Crystal record: C8H4N2Se2 (P21/c)

This crystal was modelled from C8H4N2S2 (P21/c) by replacing S by Se.

VASP relaxed the cell in HSE06+D3, with PBE PAW potentials (H, C, N, Se), a 520 eV cutoff, Gaussian smearing of 0.02 eV, 25% exact exchange screened at 0.2 1/Å, and energies, forces and stresses corrected to twice the k-points along each axis by r2SCAN's change. That geometry also served for G0W0@r2SCAN (VASP).

Computing times, on virtual CPUs of a shared AMD EPYC server
Method | k-points | One run
HSE06+D3 (VASP) | 4×1×3 | not given
r2SCAN+D3(BJ) (our DFT code) | 6×1×4 | 89 s on 1 CPU
r2SCAN+rVV10 (VASP) | 6×1×4 | not given
DD-r2SCANH (our DFT code) | 4×1×2 | 1.8 min on 2 CPUs
G0W0@r2SCAN (VASP) | 4×1×2 | not given
evGW0@PBEsol (VASP) | 3×1×2 | not given
One run is the wall time to compute the 32-atom cell from scratch, at fixed geometry with those k-points, plus any analysis of its bands, orbitals and charges, which differs between methods. One run of DD-r2SCANH (our DFT code) leaves out the run for its permittivity. Semilocal runs correct the energies, forces and stresses of HSE06+D3 (VASP) for a coarse k-mesh, and a single run's time leaves them out.

The G0W0@r2SCAN gap is rough, as its basis and k-mesh aren't fully converged. HSE06+D3 (VASP): In tests on layered crystals, this functional mostly had a layer's own lattice within 1%, but put the layers 2 to 3% too far apart. The HSE06+D3 k-mesh is coarse, which can put its gap about 0.05 eV off.

{"space_group": "P21/c (No. 14)", "abc_angstrom": [4.199, 15.821, 7.371], "angles": [90, 122.61, 90], "sites": [["H", "4e", 0.0594, 0.7328, 0.4049], ["H", "4e", 0.0158, 0.565, 0.345], ["C", "4e", 0.8529, 0.2978, 0.085], ["C", "4e", 0.8023, 0.4521, 0.1492], ["C", "4e", 0.2061, 0.0363, 0.3033], ["C", "4e", 0.512, 0.0849, 0.454], ["N", "4e", 0.5519, 0.1698, 0.4253], ["Se", "4e", 0.1632, 0.37, 0.3168]]}

Property | Method and value
Band gap (eV) | HSE06+D3 gives 3.72, G0W0@r2SCAN gives 4.87
Volume per atom (Å³) | HSE06+D3 gives 12.89
Harmonic-mean hole mass (m_e) | HSE06+D3 gives 3.08

In HSE06+D3 the valence edge is mainly Se p and C p; the conduction edge is mainly C p. The self-consistent evGW0@PBEsol in the program VASP gives a band gap of 4.98 eV. The machine-learned potential SevenNet-0+D3(BJ) has no result, as it relaxes the crystal to another structure.

At 0 K, rVV10 in our DFT code finds no imaginary vibration at the zone centre. In r2SCAN+D3(BJ) it is unstable against its elements.